Relaxed structures: Mg2TiGeO6

In Mg2TiGeO6, one Ge atom in 4 was replaced by Si or Ga. All runs used one cell of 40 atoms, in which the atoms and the lattice relaxed.

Si substituting for Ge in Mg2TiGeO6 (R3), 1 in 4, relaxed in r2SCAN:
{"group": "R3", "cell": {"a": 9.969, "c": 13.727}, "sites": [["Ge", "9b", 0.1667, 0.3339, 0.1836], ["Mg", "3a", 0, 0, 0.3552], ["Mg", "3a", 0, 0, 0.6413], ["Mg", "9b", 0.0003, 0.4994, 0.3548], ["Mg", "9b", 0.0031, 0.5022, 0.6404], ["O", "9b", 0.0059, 0.3184, 0.5807], ["O", "9b", 0.0069, 0.8174, 0.5804], ["O", "9b", 0.0142, 0.8529, 0.2463], ["O", "9b", 0.0204, 0.6802, 0.0887], ["O", "9b", 0.0206, 0.1807, 0.0892], ["O", "9b", 0.146, 0.0034, 0.759], ["O", "9b", 0.158, 0.4784, 0.0899], ["O", "9b", 0.1625, 0.1433, 0.9098], ["Si", "3a", 0, 0, 0.8478], ["Ti", "3a", 0, 0, 0.1467], ["Ti", "9b", 0.1686, 0.831, 0.4803]]}

Si substituting for Ge in Mg2TiGeO6 (R3), 1 in 4, relaxed in PBEsol:
{"group": "R3", "cell": {"a": 9.985, "c": 13.733}, "sites": [["Ge", "9b", 0.1668, 0.3339, 0.1839], ["Mg", "3a", 0, 0, 0.3557], ["Mg", "3a", 0, 0, 0.6409], ["Mg", "9b", 0.0002, 0.4993, 0.3553], ["Mg", "9b", 0.0033, 0.5024, 0.64], ["O", "9b", 0.0069, 0.3186, 0.5807], ["O", "9b", 0.0079, 0.8176, 0.5805], ["O", "9b", 0.0138, 0.8536, 0.2463], ["O", "9b", 0.0207, 0.6796, 0.0886], ["O", "9b", 0.0211, 0.1802, 0.089], ["O", "9b", 0.1461, 0.0038, 0.7591], ["O", "9b", 0.1571, 0.478, 0.0897], ["O", "9b", 0.1631, 0.1432, 0.9099], ["Si", "3a", 0, 0, 0.8477], ["Ti", "3a", 0, 0, 0.1466], ["Ti", "9b", 0.1687, 0.831, 0.4802]]}

Ga substituting for Ge in Mg2TiGeO6 (R3), 1 in 4, spin-polarized, relaxed in r2SCAN:
{"group": "R3", "cell": {"a": 10.026, "c": 13.835}, "sites": [["Ga", "3a", 0, 0, 0.8525], ["Ge", "9b", 0.1666, 0.8328, 0.1833], ["Mg", "3a", 0, 0, 0.3559], ["Mg", "3a", 0, 0, 0.6449], ["Mg", "9b", 0.1668, 0.8319, 0.9755], ["Mg", "9b", 0.167, 0.8328, 0.6879], ["O", "9b", 0.0043, 0.8197, 0.5795], ["O", "9b", 0.0051, 0.32, 0.5784], ["O", "9b", 0.0158, 0.8545, 0.2464], ["O", "9b", 0.0208, 0.6794, 0.0901], ["O", "9b", 0.0221, 0.1801, 0.0889], ["O", "9b", 0.1575, 0.0085, 0.7523], ["O", "9b", 0.1607, 0.4792, 0.0901], ["O", "9b", 0.1751, 0.6898, 0.5816], ["Ti", "3a", 0, 0, 0.147], ["Ti", "9b", 0.1668, 0.3376, 0.4794]]}

Ga substituting for Ge in Mg2TiGeO6 (R3), 1 in 4, spin-polarized, relaxed in PBEsol:
{"group": "R3", "cell": {"a": 10.045, "c": 13.83}, "sites": [["Ga", "3a", 0, 0, 0.8539], ["Ge", "9b", 0.1672, 0.3345, 0.1835], ["Mg", "3a", 0, 0, 0.3569], ["Mg", "3a", 0, 0, 0.6442], ["Mg", "9b", 0.1665, 0.8318, 0.9751], ["Mg", "9b", 0.1668, 0.8328, 0.6882], ["O", "9b", 0.0051, 0.8202, 0.5795], ["O", "9b", 0.0065, 0.3207, 0.5786], ["O", "9b", 0.0159, 0.8554, 0.2465], ["O", "9b", 0.0214, 0.6795, 0.0897], ["O", "9b", 0.022, 0.1795, 0.0888], ["O", "9b", 0.1579, 0.0096, 0.7519], ["O", "9b", 0.1592, 0.4786, 0.09], ["O", "9b", 0.1749, 0.6902, 0.5813], ["Ti", "3a", 0, 0, 0.1468], ["Ti", "9b", 0.1682, 0.3382, 0.4796]]}
